Relaxed structures: Ta3W2Fe

One point defect at a time was put into Ta3W2Fe: Fe vacancy; Fe-on-Ta antisite (8-fold site); W vacancy. The perfect cell has 24 atoms. Its lattice was held, and the atoms relaxed.

Ta3W2Fe (P4/mmm), spin-polarized, relaxed in r2SCAN+rVV10:
{"group": "P4/mmm", "cell": {"a": 3.18, "c": 9.457}, "sites": [["Fe", "1d", 0.5, 0.5, 0.5], ["Ta", "1a", 0, 0, 0], ["Ta", "2g", 0, 0, 0.3419], ["W", "2h", 0.5, 0.5, 0.1723]]}

A neutral Fe vacancy in Ta3W2Fe (P4/mmm), 24-atom cell, spin-polarized, relaxed in r2SCAN:
{"group": "I4/mmm", "cell": {"a": 6.379, "c": 18.966}, "sites": [["Fe", "2a", 0, 0, 0], ["Fe", "4c", 0, 0.5, 0], ["Ta", "8f", 0.25, 0.25, 0.25], ["Ta", "16m", 0.2465, 0.2465, 0.4219], ["W", "4e", 0, 0, 0.163], ["W", "4e", 0, 0, 0.3353], ["W", "8g", 0, 0.5, 0.1632]]}

A neutral Fe vacancy in Ta3W2Fe (P4/mmm), 24-atom cell, spin-polarized, relaxed in PBEsol:
{"group": "I4/mmm", "cell": {"a": 6.327, "c": 18.844}, "sites": [["Fe", "2a", 0, 0, 0], ["Fe", "4c", 0, 0.5, 0], ["Ta", "8f", 0.25, 0.25, 0.25], ["Ta", "16m", 0.2469, 0.2469, 0.4224], ["W", "4e", 0, 0, 0.1627], ["W", "4e", 0, 0, 0.3356], ["W", "8g", 0, 0.5, 0.1631]]}

A neutral Fe vacancy in Ta3W2Fe (P4/mmm), 24-atom cell, spin-polarized, relaxed in r2SCAN+rVV10:
{"group": "I4/mmm", "cell": {"a": 6.36, "c": 18.913}, "sites": [["Fe", "2a", 0, 0, 0], ["Fe", "4c", 0, 0.5, 0], ["Ta", "8f", 0.25, 0.25, 0.25], ["Ta", "16m", 0.2465, 0.2465, 0.422], ["W", "4e", 0, 0, 0.163], ["W", "4e", 0, 0, 0.3353], ["W", "8g", 0, 0.5, 0.1632]]}

A neutral Fe-on-Ta antisite (8-fold site) in Ta3W2Fe (P4/mmm), 24-atom cell, spin-polarized, relaxed in r2SCAN:
{"group": "I4/mmm", "cell": {"a": 6.379, "c": 18.966}, "sites": [["Fe", "2a", 0, 0, 0], ["Fe", "8f", 0.25, 0.25, 0.25], ["Ta", "2b", 0, 0, 0.5], ["Ta", "4c", 0, 0.5, 0], ["Ta", "4e", 0, 0, 0.1705], ["Ta", "4e", 0, 0, 0.3291], ["Ta", "8g", 0, 0.5, 0.17], ["W", "16m", 0.2471, 0.2471, 0.0846]]}

A neutral Fe-on-Ta antisite (8-fold site) in Ta3W2Fe (P4/mmm), 24-atom cell, spin-polarized, relaxed in PBEsol:
{"group": "I4/mmm", "cell": {"a": 6.327, "c": 18.844}, "sites": [["Fe", "2a", 0, 0, 0], ["Fe", "8f", 0.25, 0.25, 0.25], ["Ta", "2b", 0, 0, 0.5], ["Ta", "4c", 0, 0.5, 0], ["Ta", "4e", 0, 0, 0.1708], ["Ta", "4e", 0, 0, 0.3287], ["Ta", "8g", 0, 0.5, 0.1705], ["W", "16m", 0.2472, 0.2472, 0.0847]]}

A neutral Fe-on-Ta antisite (8-fold site) in Ta3W2Fe (P4/mmm), 24-atom cell, spin-polarized, relaxed in r2SCAN+rVV10:
{"group": "I4/mmm", "cell": {"a": 6.36, "c": 18.913}, "sites": [["Fe", "2a", 0, 0, 0], ["Fe", "8f", 0.25, 0.25, 0.25], ["Ta", "2b", 0, 0, 0.5], ["Ta", "4c", 0, 0.5, 0], ["Ta", "4e", 0, 0, 0.1707], ["Ta", "4e", 0, 0, 0.329], ["Ta", "8g", 0, 0.5, 0.1701], ["W", "16m", 0.2471, 0.2471, 0.0846]]}

A neutral W vacancy in Ta3W2Fe (P4/mmm), 24-atom cell, spin-polarized, relaxed in r2SCAN (doubtful: the result may have an error that comes from the set-up or the analysis):
{"group": "I4mm", "cell": {"a": 6.379, "c": 18.966}, "sites": [["Fe", "2a", 0, 0, 0.4994], ["Fe", "2a", 0, 0, 0.9989], ["Fe", "4b", 0, 0.5, 0.4998], ["Ta", "8c", 0.2453, 0.2453, 0.4193], ["Ta", "8c", 0.2471, 0.2471, 0.2512], ["Ta", "8c", 0.2496, 0.2496, 0.5793], ["W", "2a", 0, 0, 0.1635], ["W", "2a", 0, 0, 0.6644], ["W", "2a", 0, 0, 0.8364], ["W", "4b", 0, 0.5, 0.1648], ["W", "4b", 0, 0.5, 0.3365]]}

A neutral W vacancy in Ta3W2Fe (P4/mmm), 24-atom cell, spin-polarized, relaxed in PBEsol (doubtful: the result may have an error that comes from the set-up or the analysis):
{"group": "I4mm", "cell": {"a": 6.327, "c": 18.844}, "sites": [["Fe", "2a", 0, 0, 0.4988], ["Fe", "2a", 0, 0, 0.9988], ["Fe", "4b", 0, 0.5, 0.0001], ["Ta", "8c", 0.2443, 0.2443, 0.4198], ["Ta", "8c", 0.2471, 0.2471, 0.2512], ["Ta", "8c", 0.2499, 0.2499, 0.5787], ["W", "2a", 0, 0, 0.1633], ["W", "2a", 0, 0, 0.664], ["W", "2a", 0, 0, 0.8367], ["W", "4b", 0, 0.5, 0.1647], ["W", "4b", 0, 0.5, 0.3367]]}

A neutral W vacancy in Ta3W2Fe (P4/mmm), 24-atom cell, spin-polarized, relaxed in r2SCAN+rVV10 (doubtful: the result may have an error that comes from the set-up or the analysis):
{"group": "I4mm", "cell": {"a": 6.36, "c": 18.913}, "sites": [["Fe", "2a", 0, 0, 0.4994], ["Fe", "2a", 0, 0, 0.9989], ["Fe", "4b", 0, 0.5, 0.4998], ["Ta", "8c", 0.2451, 0.2451, 0.4194], ["Ta", "8c", 0.247, 0.247, 0.2512], ["Ta", "8c", 0.2497, 0.2497, 0.5791], ["W", "2a", 0, 0, 0.1635], ["W", "2a", 0, 0, 0.6644], ["W", "2a", 0, 0, 0.8364], ["W", "4b", 0, 0.5, 0.1648], ["W", "4b", 0, 0.5, 0.3365]]}
